Relaxed structures: Mo3WSi8

Films of Mo3WSi8 with (010) faces were cut to different thicknesses. Each has the bulk's composition, and bare surfaces. Indices refer to the conventional cell of the ordered crystal (Immm). On the tetragonal axes of the simpler crystal in which W and Mo aren't told apart, (010) is of the type {001}. The in-plane lattice was held at the bulk's, and all atoms relaxed.

The (010) surface of Mo3WSi8 (Immm), 3.9 Å film, relaxed in PBE (GPAW):
12
Lattice="4.5583 0 0 0 9.1164 0 0 0 15.5996" pbc="T T F"
Si 0 0 6.576
Si 2.279 2.283 6.568
Si 0 4.558 6.562
Si 2.279 6.834 6.568
Mo 2.279 0 7.8
Mo 0 2.282 7.8
W 2.279 4.558 7.8
Mo 0 6.834 7.8
Si 0 0 9.023
Si 2.279 2.283 9.031
Si 0 4.558 9.038
Si 2.279 6.834 9.031

The (010) surface of Mo3WSi8 (Immm), 7.9 Å film, relaxed in PBE (GPAW):
24
Lattice="4.5583 0 0 0 9.1164 0 0 0 19.5352" pbc="T T F"
Si 0 0 6.607
Si 2.279 2.268 6.612
Si 0 4.558 6.601
Si 2.279 6.848 6.612
Mo 2.279 0 7.83
Mo 0 2.276 7.836
W 2.279 4.558 7.82
Mo 0 6.84 7.836
Si 0 0 9.133
Si 2.279 2.277 9.137
Si 0 4.558 9.132
Si 2.279 6.84 9.137
Si 2.279 0 10.403
Si 0 2.281 10.398
Si 2.279 4.558 10.402
Si 0 6.835 10.398
W 0 0 11.715
Mo 2.279 2.282 11.699
Mo 0 4.558 11.705
Mo 2.279 6.834 11.699
Si 2.279 0 12.934
Si 0 2.29 12.923
Si 2.279 4.558 12.928
Si 0 6.826 12.923

The (010) surface of Mo3WSi8 (Immm), 11.8 Å film, relaxed in PBE (GPAW):
36
Lattice="4.5583 0 0 0 9.1164 0 0 0 23.4707" pbc="T T F"
Si 0 0 6.593
Si 2.279 2.27 6.595
Si 0 4.558 6.59
Si 2.279 6.847 6.595
Mo 2.279 0 7.82
Mo 0 2.275 7.826
W 2.279 4.558 7.816
Mo 0 6.841 7.826
Si 0 0 9.108
Si 2.279 2.276 9.113
Si 0 4.558 9.111
Si 2.279 6.84 9.113
Si 2.279 0 10.42
Si 0 2.284 10.419
Si 2.279 4.558 10.421
Si 0 6.833 10.419
W 0 0 11.735
Mo 2.279 2.281 11.735
Mo 0 4.558 11.735
Mo 2.279 6.836 11.735
Si 2.279 4.558 13.05
Si 2.279 0 13.051
Si 0 2.284 13.051
Si 0 6.833 13.051
Si 0 0 14.362
Si 2.279 2.276 14.358
Si 0 4.558 14.359
Si 2.279 6.84 14.358
Mo 0 2.275 15.645
Mo 0 6.841 15.645
Mo 2.279 0 15.65
W 2.279 4.558 15.654
Si 0 0 16.878
Si 2.279 2.27 16.876
Si 0 4.558 16.881
Si 2.279 6.847 16.876
